Relaxed structures from a DFT study of Ir on Al's site in AlAs (F-43m)

They can include metastable forms and reference structures, such as a clean host or a free molecule. Learned potentials proposed many of the starting structures, and made any amorphous part.

A periodic cell (Al63As64Ir, charge -1, atomic moments summing to 1.9 μB), relaxed in r2SCAN:
128
Lattice="-11.3574 0 11.3574 0 11.3574 11.3574 -11.3574 11.3574 0" pbc="T T T"
As -4.259 4.261 4.258
As -7.1 7.102 4.258
As -9.939 9.939 4.253
As -12.779 12.779 4.254
Al -5.679 5.681 5.679
Al -8.524 8.524 5.675
Al -11.358 11.357 5.668
Al -14.192 14.193 5.675
As -7.099 4.261 7.099
As -9.938 7.098 7.097
As -4.258 7.102 7.099
As -12.777 9.939 7.096
As -7.096 9.94 7.096
As -15.617 12.779 7.097
As -9.939 12.777 7.096
As -12.777 15.62 7.096
Al -8.523 5.675 8.523
Al -11.359 8.516 8.517
Al -5.675 8.524 8.523
Al -14.198 11.356 8.516
Al -8.516 11.359 8.516
Al -17.04 14.193 8.522
Al -11.356 14.199 8.516
Al -14.192 17.041 8.523
As -9.937 4.253 9.937
As -12.776 7.096 9.939
As -7.097 7.098 9.938
As -15.618 9.939 9.938
As -9.937 9.938 9.937
As -4.253 9.938 9.939
As -18.461 12.779 9.936
As -12.778 12.779 9.937
As -7.096 12.777 9.939
As -15.618 15.62 9.937
As -9.938 15.62 9.938
As -12.778 18.463 9.937
Al -11.357 5.666 11.358
Al -14.198 8.516 11.356
Al -8.516 8.516 11.359
Al -17.047 11.357 11.357
Al -11.357 11.357 11.357
Al -5.668 11.357 11.359
Al -19.892 14.179 11.371
Al -14.199 14.199 11.359
Al -8.516 14.199 11.356
Al -17.037 17.035 11.364
Al -11.357 17.047 11.357
Al -14.182 19.889 11.372
Ir -11.357 22.711 11.358
As -12.778 4.253 12.778
As -15.618 7.098 12.777
As -9.939 7.096 12.776
As -18.462 9.939 12.776
As -12.778 9.938 12.778
As -7.097 9.939 12.777
As -21.309 12.761 12.764
As -15.619 12.777 12.776
As -9.937 12.779 12.777
As -4.254 12.778 12.779
As -18.457 15.616 12.774
As -12.777 15.62 12.777
As -7.097 15.62 12.778
As -15.618 18.456 12.777
As -9.938 18.463 12.777
As -12.764 21.306 12.766
Al -14.191 5.675 14.192
Al -17.04 8.524 14.192
Al -11.356 8.516 14.198
Al -19.891 11.372 14.181
Al -14.199 11.359 14.199
Al -8.517 11.356 14.198
Al -22.701 14.179 14.18
Al -17.041 14.196 14.199
Al -11.359 14.199 14.199
Al -5.675 14.193 14.192
Al -19.875 17.03 14.197
Al -14.199 17.039 14.2
Al -8.523 17.041 14.192
Al -17.034 19.872 14.198
Al -11.372 19.889 14.183
Al -14.182 22.701 14.182
As -12.777 7.098 15.618
As -15.619 9.94 15.619
As -9.938 9.939 15.618
As -18.456 12.775 15.616
As -12.776 12.777 15.619
As -7.098 12.779 15.617
As -21.298 15.616 15.615
As -15.616 15.614 15.617
As -9.938 15.62 15.619
As -18.457 18.454 15.616
As -12.777 18.455 15.618
As -15.618 21.296 15.617
Al -14.191 8.524 17.04
Al -17.036 11.369 17.037
Al -11.357 11.357 17.047
Al -19.874 14.196 17.031
Al -14.197 14.196 17.043
Al -8.523 14.193 17.04
Al -22.707 17.035 17.035
Al -17.036 17.034 17.037
Al -11.366 17.035 17.038
Al -19.874 19.872 17.038
Al -14.198 19.872 17.034
Al -17.036 22.711 17.036
As -12.776 9.938 18.462
As -15.615 12.775 18.458
As -9.936 12.778 18.461
As -18.455 15.614 18.456
As -12.774 15.615 18.458
As -21.295 18.456 18.454
As -15.615 18.454 18.457
As -18.455 21.296 18.455
Al -14.18 11.372 19.892
Al -17.03 14.196 19.875
Al -11.371 14.178 19.893
Al -19.873 17.039 19.873
Al -14.196 17.029 19.876
Al -22.7 19.889 19.89
Al -17.038 19.872 19.874
Al -19.89 22.701 19.89
As -12.762 12.76 21.31
As -15.614 15.615 21.299
As -18.454 18.455 21.296
As -21.307 21.306 21.308
Al -14.179 14.178 22.701
Al -17.035 17.035 22.707
Al -19.89 19.889 22.7

A periodic cell (Al63As64Ir, charge +1, atomic moments summing to 0.6 μB), relaxed in r2SCAN:
128
Lattice="-11.3574 0 11.3574 0 11.3574 11.3574 -11.3574 11.3574 0" pbc="T T T"
Al -5.682 5.681 0.008
Al -8.513 8.535 0.044
Al -2.84 0.052 2.84
Al -5.686 2.846 2.841
Al -8.513 5.677 2.845
Al -2.835 5.664 2.835
Al -11.315 8.534 2.848
Al -5.662 8.501 2.847
Al -11.375 14.18 2.845
Al -8.465 11.323 2.895
As -4.258 4.256 4.257
As -7.095 7.095 4.262
As -9.924 9.938 4.288
As -12.771 12.777 4.281
Al -5.679 0.023 5.678
Al -8.516 2.847 5.67
Al -2.843 2.847 5.687
Al -11.351 5.681 5.675
Al -5.679 5.672 5.679
Al -0.01 5.68 5.681
Al -14.192 8.523 5.683
Al -8.51 8.501 5.696
Al -2.846 8.503 5.664
Al -5.68 11.346 5.678
Al -11.351 11.354 5.7
Al -8.515 14.198 5.687
As -7.1 4.255 7.099
As -9.94 7.09 7.109
As -4.262 7.096 7.095
As -12.776 9.936 7.105
As -7.102 9.936 7.103
As -15.611 12.778 7.105
As -9.934 12.784 7.105
As -12.777 15.618 7.104
Al -8.52 0.052 8.515
Al -5.671 2.846 8.514
Al -14.198 5.681 8.517
Al -8.523 5.664 8.522
Al -2.844 5.679 8.513
Al -17.032 8.524 8.524
Al -11.356 8.515 8.524
Al -5.693 8.504 8.511
Al -0.043 8.54 8.514
Al -2.893 11.333 8.463
Al -14.191 11.357 8.524
Al -8.522 11.355 8.521
Al -11.357 14.199 8.524
Al -5.689 14.199 8.513
Al -8.524 17.047 8.523
As -9.95 4.241 9.944
As -12.778 7.094 9.937
As -7.109 7.092 9.938
As -15.611 9.936 9.939
As -9.94 9.938 9.939
As -4.284 9.944 9.923
As -18.436 12.776 9.943
As -12.776 12.781 9.939
As -7.106 12.785 9.933
As -15.612 15.618 9.938
As -9.938 15.626 9.937
As -12.778 18.457 9.936
Al -8.516 2.821 11.339
Al -5.677 5.68 11.346
Al -2.841 8.541 11.313
Al -5.7 11.357 11.35
Ir -11.363 0.064 11.354
Al -11.359 5.677 11.356
Al -14.191 8.515 11.359
Al -8.525 8.515 11.355
Al -17.016 11.354 11.364
Al -11.358 11.358 11.357
Al -14.192 14.199 11.358
Al -8.524 14.2 11.357
Al -2.848 14.184 11.367
Al -11.357 17.036 11.358
As -12.717 21.354 12.73
As -12.769 4.24 12.767
As -15.606 7.09 12.776
As -9.94 7.094 12.775
As -18.429 9.939 12.792
As -12.776 9.938 12.774
As -7.106 9.937 12.773
As -21.276 12.682 12.8
As -15.611 12.784 12.78
As -9.94 12.782 12.774
As -4.278 12.778 12.768
As -18.462 15.609 12.781
As -12.779 15.626 12.777
As -7.103 15.618 12.776
As -15.605 18.478 12.772
As -9.936 18.456 12.78
Al -8.521 5.681 14.194
Al -11.36 8.515 14.19
Al -5.685 8.525 14.189
Al -14.194 11.355 14.193
Al -8.525 11.358 14.19
Al -17.029 14.197 14.2
Al -11.358 14.2 14.191
Al -14.192 17.046 14.192
As -12.776 7.092 15.606
As -15.613 9.936 15.613
As -9.941 9.937 15.608
As -18.439 12.79 15.634
As -12.782 12.785 15.608
As -7.106 12.779 15.609
As -21.291 15.61 15.612
As -15.616 15.633 15.612
As -9.94 15.618 15.612
As -18.459 18.462 15.614
As -12.775 18.476 15.606
As -15.607 21.298 15.605
Al -8.525 8.524 17.03
Al -11.365 11.357 17.014
Al -14.202 14.199 17.026
Al -17.038 17.045 17.034
As -12.791 9.943 18.43
As -15.638 12.792 18.434
As -9.947 12.779 18.435
As -18.46 15.633 18.457
As -12.785 15.614 18.455
As -21.3 18.478 18.467
As -15.618 18.462 18.455
As -18.467 21.297 18.465
Al -11.349 14.186 19.863
As -12.802 12.701 21.266
As -15.617 15.613 21.288
As -18.468 18.477 21.298
As -21.345 21.355 21.353

A periodic cell (Al26As27Ir, charge +2), relaxed in HSE06:
54
Lattice="-8.5181 0 8.5181 0 8.5181 8.5181 -8.5181 8.5181 0" pbc="T T T"
Al -2.843 2.849 0.073
Al -5.646 5.654 0.061
Al -5.677 2.854 2.844
Al -0.068 2.853 2.844
Al -2.863 0.076 2.861
Al -8.464 5.654 2.87
Al -2.848 5.685 2.851
Al -5.664 8.486 2.853
As -4.259 4.266 4.259
As -7.1 7.113 4.268
As -9.932 9.939 4.282
Al -0.059 5.658 5.65
Al -5.655 0.076 5.656
Al -8.453 2.847 5.678
Al -2.84 2.853 5.674
Al -11.339 5.681 5.696
Al -5.671 5.686 5.666
Al -8.515 8.517 5.696
Al -2.849 8.486 5.67
Al -5.687 11.342 5.689
As -7.1 4.293 7.096
As -9.935 7.105 7.1
As -4.275 7.114 7.096
As -12.749 9.94 7.101
As -7.102 9.941 7.101
As -9.932 12.767 7.103
Al -5.672 2.854 8.443
Al -8.517 5.7 8.518
Al -2.871 5.657 8.452
Al -11.338 8.517 8.521
Al -5.698 8.518 8.516
Al -8.517 11.343 8.519
Ir -8.513 16.986 8.523
As -9.938 4.293 9.938
As -12.763 7.113 9.939
As -7.101 7.106 9.937
As -15.679 9.889 9.871
As -9.934 9.941 9.935
As -4.286 9.941 9.935
As -12.785 12.764 9.946
As -7.104 12.769 9.934
As -9.914 15.647 9.909
Al -5.695 5.684 11.341
Al -8.52 8.518 11.34
Al -11.346 11.341 11.351
As -9.938 7.114 12.766
As -7.103 9.941 12.754
As -12.775 9.954 12.779
As -15.608 12.765 12.77
As -9.944 12.762 12.789
As -12.776 15.602 12.778
As -12.765 12.762 15.609
As -15.64 15.647 15.645
As -9.869 9.88 15.691

A periodic cell (Al26As27Ir), relaxed in HSE06:
54
Lattice="-8.5181 0 8.5181 0 8.5181 8.5181 -8.5181 8.5181 0" pbc="T T T"
Al -2.817 0.05 2.821
Al -2.809 5.603 2.815
Al -8.496 5.736 2.825
Al -5.582 8.457 2.939
Al -8.475 11.302 2.85
As -4.256 4.24 4.261
As -7.074 7.077 4.307
As -9.922 9.939 4.285
Al -2.93 8.469 5.585
Al -5.701 0.05 5.698
Al -5.7 5.603 5.711
Al -11.359 5.688 5.678
Al -8.507 8.505 5.699
Al -11.347 11.36 5.691
Al -5.687 11.377 5.689
As -7.122 4.174 7.12
As -9.927 7.083 7.111
As -4.296 7.084 7.078
As -12.755 9.938 7.113
As -7.102 9.953 7.105
As -9.936 12.801 7.098
Ir -8.525 0.231 8.512
Al -8.517 5.633 8.519
Al -14.218 5.738 8.542
Al -2.813 5.74 8.495
Al -11.341 8.506 8.529
Al -5.693 8.508 8.51
Al -2.849 11.31 8.469
Al -8.515 11.38 8.521
Al -14.195 11.298 8.56
As -9.825 15.742 9.842
As -9.914 4.174 9.916
As -7.109 7.085 9.926
As -4.277 9.941 9.922
As -9.933 9.953 9.933
As -12.762 12.807 9.93
As -7.096 12.802 9.943
As -12.734 7.078 9.962
As -15.521 9.766 10.045
Al -8.526 8.508 11.34
Al -11.348 11.377 11.348
Al -5.684 11.36 11.349
Al -5.677 5.688 11.357
As -9.958 7.083 12.735
As -7.114 9.943 12.754
As -12.778 9.991 12.776
As -15.621 12.809 12.794
As -9.937 12.814 12.756
As -12.778 15.643 12.777
Al -8.539 5.74 14.217
Al -8.567 11.313 14.179
As -10.042 9.806 15.499
As -12.797 12.813 15.621
As -15.718 15.743 15.723

A periodic cell (Al26As27Ir, charge -1, net moment 3 μB), relaxed in HSE06:
54
Lattice="-8.5181 0 8.5181 0 8.5181 8.5181 -8.5181 8.5181 0" pbc="T T T"
As -7.097 7.104 4.249
As -4.259 4.267 4.259
As -9.94 9.944 4.254
Al -5.684 5.687 5.683
Al -8.517 8.518 5.671
Al -11.353 11.359 5.683
As -7.097 4.254 7.096
As -9.939 7.099 7.097
As -4.25 7.104 7.097
As -12.782 9.944 7.096
As -7.095 9.945 7.096
As -9.938 12.791 7.098
Al -8.518 5.669 8.518
Al -11.364 8.518 8.518
Al -5.671 8.518 8.518
Al -14.217 11.336 8.537
Al -8.518 11.367 8.518
Al -11.344 14.212 8.536
Ir -8.516 17.025 8.52
As -9.939 4.254 9.94
As -12.786 7.104 9.939
As -7.097 7.099 9.94
As -15.636 9.915 9.919
As -9.941 9.945 9.941
As -4.253 9.944 9.94
As -12.782 12.776 9.928
As -7.098 12.792 9.938
As -9.92 15.629 9.924
Al -14.213 8.546 11.341
Al -17.016 11.336 11.338
Al -8.537 14.21 11.346
Al -11.341 17.023 11.342
Al -11.352 5.687 11.353
Al -8.518 8.518 11.366
Al -11.366 11.363 11.369
Al -5.683 11.359 11.353
Al -14.192 14.188 11.362
As -9.939 7.104 12.786
As -12.775 9.931 12.779
As -7.096 9.944 12.783
As -15.626 12.776 12.773
As -9.927 12.775 12.783
As -12.777 15.627 12.777
Al -11.338 8.546 14.216
Al -8.539 11.335 14.219
Al -14.186 11.363 14.188
Al -17.017 14.212 14.21
Al -11.361 14.186 14.193
Al -14.213 17.023 14.213
As -9.915 9.914 15.638
As -12.77 12.774 15.627
As -15.631 15.629 15.633
Al -11.334 11.335 17.017
Al -14.208 14.211 17.018

A periodic cell (Al26As27Ir, charge -2, net moment 2 μB), relaxed in HSE06:
54
Lattice="-8.5181 0 8.5181 0 8.5181 8.5181 -8.5181 8.5181 0" pbc="T T T"
Al -5.65 8.51 2.87
As -4.258 4.252 4.26
As -7.092 7.078 4.266
As -9.938 9.934 4.259
Al -2.868 8.512 5.648
Al -5.698 5.645 5.703
Al -8.511 8.508 5.673
Al -11.347 11.353 5.691
As -7.108 4.2 7.11
As -9.934 7.088 7.103
As -4.261 7.08 7.095
As -12.78 9.934 7.098
As -7.099 9.944 7.101
As -9.938 12.806 7.097
Ir -8.531 0.24 8.507
Al -8.517 5.64 8.519
Al -11.364 8.509 8.524
Al -5.67 8.51 8.514
Al -8.516 11.383 8.52
Al -14.21 11.303 8.578
Al -11.307 14.254 8.566
As -9.925 4.2 9.929
As -12.771 7.079 9.944
As -7.101 7.089 9.934
As -9.936 9.945 9.937
As -4.253 9.933 9.94
As -12.767 12.793 9.925
As -7.096 12.807 9.941
As -9.843 15.721 9.855
As -15.547 9.87 10.012
Al -11.334 5.645 11.336
Al -16.977 11.304 11.349
Al -5.687 11.352 11.347
Al -8.563 14.253 11.314
Al -11.317 16.998 11.322
Al -8.522 8.509 11.365
Al -11.364 11.369 11.367
Al -14.188 14.183 11.366
As -9.941 7.079 12.773
As -12.778 9.944 12.776
As -7.096 9.934 12.779
As -15.628 12.794 12.788
As -9.925 12.795 12.766
As -12.777 15.628 12.777
Al -8.573 11.31 14.202
Al -14.187 11.37 14.191
Al -11.365 14.181 14.189
Al -16.988 14.254 14.245
Al -14.235 16.998 14.235
As -10.022 9.898 15.526
As -12.788 12.795 15.631
As -15.704 15.722 15.708
Al -11.347 11.309 16.98
Al -14.243 14.254 16.991

A periodic cell (Al26As27Ir, charge +1, net moment 1 μB), relaxed in HSE06:
54
Lattice="-8.5181 0 8.5181 0 8.5181 8.5181 -8.5181 8.5181 0" pbc="T T T"
Al -5.663 5.693 0.043
Al -2.846 0.068 2.846
Al -5.68 2.851 2.836
Al -2.826 5.649 2.833
Al -8.53 11.343 2.847
Al -8.477 5.693 2.853
Al -5.626 8.482 2.889
As -4.257 4.257 4.259
As -7.084 7.1 4.285
As -9.927 9.943 4.282
Al -2.883 8.493 5.633
Al -5.67 0.068 5.67
Al -2.833 2.853 5.681
Al -5.685 5.649 5.688
Al -11.347 5.685 5.686
Al -0.038 5.698 5.668
Al -8.51 8.513 5.696
Al -5.685 11.359 5.687
As -7.11 4.234 7.106
As -9.929 7.095 7.104
As -4.284 7.104 7.084
As -12.75 9.942 7.106
As -7.101 9.948 7.101
As -9.932 12.788 7.099
Ir -8.518 0.052 8.517
Al -8.516 5.667 8.517
Al -2.847 5.699 8.472
Al -11.337 8.513 8.524
Al -5.695 8.514 8.512
Al -14.188 11.341 8.499
Al -2.847 11.344 8.526
Al -8.515 11.365 8.518
As -9.925 4.234 9.925
As -7.105 7.097 9.93
As -9.931 9.949 9.932
As -4.28 9.944 9.926
As -12.77 12.787 9.94
As -7.098 12.788 9.937
As -9.887 15.674 9.898
As -12.746 7.099 9.95
As -15.592 9.838 9.962
Al -5.686 5.687 11.347
Al -8.521 8.515 11.34
Al -11.347 11.358 11.349
As -9.948 7.104 12.752
As -7.107 9.945 12.754
As -12.777 9.971 12.776
As -15.611 12.788 12.782
As -9.942 12.79 12.768
As -12.776 15.619 12.776
Al -8.512 11.346 14.183
As -9.958 9.858 15.589
As -12.782 12.789 15.611
As -15.653 15.674 15.667

A periodic cell (Al26As27Ir, charge -4), relaxed in HSE06:
54
Lattice="-8.5181 0 8.5181 0 8.5181 8.5181 -8.5181 8.5181 0" pbc="T T T"
Al -0.329 2.148 2.114
Al -5.677 2.851 2.84
Al -8.565 5.782 2.795
Al -5.483 8.391 3.035
As -9.974 9.924 4.226
As -4.235 4.27 4.283
As -7.058 7.04 4.331
Al -8.514 8.534 5.649
Al -11.322 11.378 5.715
Al -5.627 5.665 5.775
As -7.106 4.248 7.095
As -9.943 7.113 7.092
As -12.811 9.927 7.064
As -7.093 9.962 7.087
As -9.911 12.874 7.121
As -4.177 7.111 7.152
Al -6.403 2.151 8.197
Al -8.521 5.659 8.515
Al -14.243 5.783 8.471
Al -11.386 8.537 8.521
Al -5.666 8.522 8.519
Al -8.524 11.392 8.511
Al -11.253 14.286 8.719
Ir -8.237 0.648 8.798
As -12.837 12.754 9.777
As -9.944 4.247 9.927
As -7.09 7.088 9.947
As -9.946 9.962 9.944
As -4.236 9.957 9.943
As -7.094 12.826 9.943
As -9.748 15.874 9.878
As -12.703 7.042 9.977
As -15.051 10.161 10.512
Al -11.452 11.441 11.294
Al -14.206 14.038 11.348
Al -11.262 5.665 11.408
Al -8.516 8.522 11.372
Al -11.354 16.948 11.359
As -15.776 12.75 12.714
As -9.958 12.819 12.718
As -12.836 15.556 12.72
As -7.092 9.959 12.8
As -9.886 7.111 12.86
As -12.654 9.971 12.898
Al -14.26 11.44 14.099
Al -8.601 11.394 14.188
Al -11.383 14.202 14.17
Al -14.197 16.949 14.201
Al -11.235 8.597 14.32
Al -16.833 14.285 14.295
As -12.838 12.821 15.595
As -9.845 9.968 15.71
As -15.681 15.872 15.802
Al -11.369 11.394 16.95

A periodic cell (Al26As27Ir, charge -3, net moment 1 μB), relaxed in HSE06:
54
Lattice="-8.5181 0 8.5181 0 8.5181 8.5181 -8.5181 8.5181 0" pbc="T T T"
Al -0.327 2.192 2.256
Al -5.688 2.862 2.831
Al -8.563 5.785 2.784
Al -5.497 8.392 3.017
As -4.24 4.266 4.278
As -7.066 7.044 4.323
As -10.001 9.884 4.265
Al -8.511 8.515 5.674
Al -11.322 11.391 5.714
Al -5.625 5.664 5.762
As -12.771 9.886 7.037
As -7.101 4.233 7.088
As -9.939 7.079 7.095
As -4.188 7.125 7.139
As -7.096 9.963 7.086
As -9.915 12.874 7.119
Al -6.255 2.2 8.203
Al -8.512 5.64 8.524
Al -14.249 5.784 8.471
Al -11.358 8.515 8.524
Al -5.678 8.521 8.517
Al -8.53 11.39 8.506
Al -11.27 14.289 8.679
Ir -16.655 9.126 8.901
As -12.841 12.749 9.756
As -9.949 4.233 9.934
As -7.093 7.082 9.944
As -9.948 9.963 9.941
As -4.256 9.961 9.937
As -7.104 12.832 9.931
As -9.784 15.884 9.87
As -12.708 7.043 9.968
As -15.053 10.238 10.513
Al -11.456 11.435 11.28
Al -14.224 14.026 11.331
Al -11.272 5.665 11.412
Al -8.519 8.521 11.361
Al -11.389 16.955 11.355
As -15.798 12.748 12.712
As -9.967 12.817 12.704
As -12.849 15.536 12.706
As -7.098 9.962 12.783
As -9.897 7.125 12.852
As -12.66 9.969 12.895
Al -14.274 11.436 14.096
Al -8.591 11.398 14.174
Al -11.39 14.197 14.161
Al -14.199 16.955 14.168
Al -11.213 8.61 14.343
Al -16.869 14.29 14.283
As -12.848 12.817 15.585
As -9.786 9.982 15.77
As -15.684 15.882 15.772
Al -11.383 11.398 16.963

A periodic cell (Al26As27Ir, net moment 2 μB), relaxed in HSE06:
54
Lattice="-8.5181 0 8.5181 0 8.5181 8.5181 -8.5181 8.5181 0" pbc="T T T"
Al -5.679 5.664 0.026
Al -2.791 0.013 2.795
Al -8.489 5.66 2.847
Al -2.843 5.683 2.84
As -4.26 4.255 4.258
As -7.091 7.104 4.256
As -9.927 9.942 4.251
Al -5.727 0.012 5.723
Al -8.523 2.847 5.693
Al -11.359 5.689 5.679
Al -5.675 5.683 5.678
Al -0.031 5.661 5.671
Al -8.513 8.516 5.675
Al -11.366 11.339 5.673
As -7.099 4.274 7.099
As -9.94 7.11 7.098
As -4.251 7.106 7.09
As -12.79 9.94 7.109
As -7.09 9.94 7.092
As -9.943 12.751 7.092
Ir -8.512 0.017 8.523
Al -11.336 2.843 8.512
Al -5.697 2.846 8.522
Al -8.517 5.69 8.519
Al -2.837 5.666 8.489
Al -11.366 8.516 8.523
Al -5.67 8.517 8.514
Al -8.518 11.341 8.519
As -9.937 4.274 9.937
As -12.786 7.106 9.945
As -7.095 7.111 9.939
As -15.633 9.925 9.934
As -9.947 9.939 9.944
As -4.246 9.942 9.927
As -12.779 12.786 9.939
As -7.093 12.753 9.943
As -9.852 15.586 9.864
Al -8.516 2.851 11.347
Al -5.675 5.691 11.359
Al -14.202 8.536 11.356
Al -8.522 8.517 11.362
Al -5.671 11.339 11.363
Al -11.363 11.36 11.365
As -9.946 7.105 12.779
As -12.775 9.941 12.779
As -7.109 9.942 12.785
As -15.61 12.786 12.774
As -9.941 12.786 12.782
As -12.776 15.651 12.778
Al -11.346 8.537 14.204
Al -14.187 11.36 14.192
As -9.915 9.921 15.628
As -12.772 12.785 15.616
As -15.702 15.584 15.69

A periodic cell (Al26As27Ir, charge -1, net moment 1 μB), relaxed in HSE06:
54
Lattice="-8.5181 0 8.5181 0 8.5181 8.5181 -8.5181 8.5181 0" pbc="T T T"
Al -2.819 5.64 2.82
Al -8.502 5.698 2.815
Al -11.287 8.519 2.783
Al -5.642 8.505 2.876
As -4.252 4.241 4.258
As -7.076 7.078 4.274
As -9.914 9.939 4.255
Al -5.681 5.64 5.7
Al -8.502 8.506 5.675
Al -11.357 11.329 5.678
Al -8.514 14.219 5.704
As -7.104 4.216 7.109
As -9.929 7.096 7.101
As -4.252 7.084 7.087
As -12.787 9.934 7.115
As -7.087 9.941 7.094
As -9.94 12.762 7.085
Ir -8.539 0.185 8.494
Al -8.512 5.655 8.516
Al -11.36 8.505 8.525
Al -5.663 8.508 8.507
Al -8.51 11.359 8.517
Al -11.306 14.226 8.515
Al -5.711 14.222 8.518
Al -14.213 11.323 8.573
As -9.789 15.668 9.83
As -9.918 4.216 9.924
As -12.768 7.08 9.948
As -7.094 7.096 9.93
As -9.936 9.94 9.936
As -4.237 9.936 9.916
As -12.758 12.802 9.929
As -7.081 12.761 9.948
As -15.567 9.85 10.004
Al -16.977 11.332 11.348
Al -8.52 8.507 11.356
Al -5.665 11.327 11.356
Al -11.356 11.367 11.36
Al -14.181 14.203 11.36
As -9.942 7.08 12.762
As -7.111 9.937 12.78
As -12.773 9.952 12.771
As -15.609 12.803 12.785
As -9.935 12.808 12.758
As -12.771 15.656 12.774
Al -11.384 8.507 14.15
Al -8.564 11.344 14.192
Al -14.183 11.368 14.189
Al -11.36 14.203 14.188
Al -5.737 8.515 14.251
As -10.011 9.901 15.518
As -12.788 12.808 15.616
As -15.74 15.664 15.737
Al -11.341 11.34 16.977

A periodic cell (Al26As27Ir, charge +2), relaxed in DD-RSH-CAM:
54
Lattice="-8.5181 0 8.5181 0 8.5181 8.5181 -8.5181 8.5181 0" pbc="T T T"
Al -2.839 2.846 0.071
Al -5.648 5.657 0.06
Al -5.677 2.854 2.844
Al -0.066 2.85 2.841
Al -5.669 8.49 2.848
Al -2.861 0.077 2.86
Al -8.466 5.658 2.867
Al -2.848 5.686 2.851
As -4.259 4.266 4.259
As -7.099 7.114 4.267
As -9.932 9.94 4.282
Al -5.656 0.077 5.658
Al -8.455 2.843 5.682
Al -2.84 2.853 5.674
Al -11.339 5.68 5.696
Al -5.671 5.686 5.666
Al -0.058 5.66 5.652
Al -8.514 8.516 5.696
Al -2.845 8.49 5.675
Al -5.686 11.341 5.688
As -7.1 4.292 7.096
As -9.935 7.105 7.1
As -4.274 7.115 7.096
As -12.749 9.94 7.102
As -7.102 9.941 7.101
As -9.931 12.767 7.104
Al -5.675 2.851 8.444
Al -8.517 5.699 8.518
Al -2.868 5.66 8.453
Al -11.338 8.517 8.522
Al -5.697 8.518 8.516
Al -8.517 11.344 8.52
Ir -8.512 16.98 8.523
As -9.938 4.293 9.938
As -12.764 7.114 9.939
As -7.101 7.106 9.936
As -15.686 9.884 9.863
As -9.934 9.941 9.935
As -4.286 9.941 9.934
As -12.785 12.764 9.946
As -7.104 12.77 9.934
As -9.912 15.652 9.906
Al -5.695 5.683 11.341
Al -8.52 8.518 11.341
Al -11.346 11.341 11.351
As -9.938 7.115 12.766
As -7.104 9.941 12.754
As -12.775 9.952 12.779
As -15.609 12.765 12.769
As -9.943 12.762 12.789
As -12.775 15.602 12.778
As -12.765 12.762 15.61
As -15.642 15.651 15.646
As -9.861 9.874 15.699

A periodic cell (Al26As27Ir), relaxed in DD-RSH-CAM:
54
Lattice="-8.5181 0 8.5181 0 8.5181 8.5181 -8.5181 8.5181 0" pbc="T T T"
Al -2.816 0.05 2.819
Al -2.807 5.599 2.813
Al -8.496 5.74 2.821
Al -5.578 8.455 2.943
Al -8.472 11.3 2.85
As -4.256 4.24 4.261
As -7.073 7.076 4.308
As -9.922 9.939 4.285
Al -2.933 8.468 5.582
Al -5.703 0.051 5.699
Al -5.702 5.599 5.713
Al -11.359 5.689 5.678
Al -8.506 8.505 5.699
Al -11.347 11.36 5.691
Al -5.688 11.378 5.69
As -7.125 4.169 7.121
As -9.926 7.083 7.111
As -4.298 7.083 7.076
As -12.755 9.938 7.114
As -7.102 9.953 7.105
As -9.936 12.8 7.098
Ir -8.523 0.238 8.514
Al -8.517 5.632 8.519
Al -14.221 5.741 8.542
Al -2.811 5.743 8.494
Al -11.34 8.505 8.529
Al -5.693 8.507 8.51
Al -2.848 11.307 8.465
Al -8.515 11.38 8.521
Al -14.195 11.296 8.563
As -9.821 15.75 9.835
As -9.912 4.169 9.914
As -7.109 7.085 9.926
As -4.277 9.942 9.921
As -9.933 9.953 9.933
As -12.761 12.809 9.929
As -7.096 12.802 9.943
As -12.732 7.077 9.963
As -15.517 9.76 10.049
Al -8.526 8.508 11.34
Al -11.347 11.378 11.347
Al -5.684 11.36 11.349
Al -5.677 5.688 11.358
As -9.96 7.082 12.734
As -7.114 9.943 12.754
As -12.778 9.994 12.776
As -15.621 12.811 12.795
As -9.936 12.817 12.754
As -12.778 15.643 12.777
Al -8.54 5.743 14.22
Al -8.571 11.31 14.179
As -10.044 9.798 15.498
As -12.799 12.816 15.622
As -15.723 15.75 15.728

A periodic cell (Al26As27Ir, charge -1, net moment 3 μB), relaxed in DD-RSH-CAM:
54
Lattice="-8.5181 0 8.5181 0 8.5181 8.5181 -8.5181 8.5181 0" pbc="T T T"
As -7.097 7.104 4.248
As -4.259 4.267 4.259
As -9.939 9.944 4.253
Al -5.684 5.687 5.683
Al -8.517 8.518 5.671
Al -11.353 11.359 5.683
As -7.097 4.254 7.096
As -9.939 7.099 7.097
As -4.249 7.104 7.096
As -12.783 9.945 7.096
As -7.095 9.945 7.096
As -9.938 12.792 7.098
Al -8.518 5.668 8.518
Al -11.365 8.518 8.519
Al -5.67 8.518 8.518
Al -14.216 11.337 8.539
Al -8.518 11.367 8.518
Al -11.346 14.211 8.538
Ir -8.516 17.022 8.52
As -9.939 4.254 9.94
As -12.787 7.104 9.939
As -7.097 7.1 9.939
As -15.633 9.918 9.922
As -9.94 9.945 9.941
As -4.253 9.945 9.94
As -12.781 12.776 9.929
As -7.098 12.793 9.938
As -9.925 15.626 9.928
Al -14.212 8.548 11.342
Al -17.014 11.337 11.338
Al -8.539 14.209 11.348
Al -11.343 17.022 11.343
Al -11.352 5.687 11.353
Al -8.518 8.518 11.366
Al -11.366 11.363 11.369
Al -5.683 11.359 11.353
Al -14.192 14.187 11.362
As -9.939 7.104 12.787
As -12.775 9.931 12.779
As -7.097 9.945 12.784
As -15.625 12.776 12.773
As -9.928 12.775 12.783
As -12.777 15.626 12.778
Al -11.338 8.548 14.216
Al -8.541 11.336 14.218
Al -14.186 11.363 14.188
Al -17.015 14.211 14.208
Al -11.36 14.185 14.193
Al -14.211 17.022 14.211
As -9.917 9.917 15.636
As -12.771 12.774 15.627
As -15.627 15.625 15.628
Al -11.335 11.336 17.014
Al -14.206 14.209 17.016
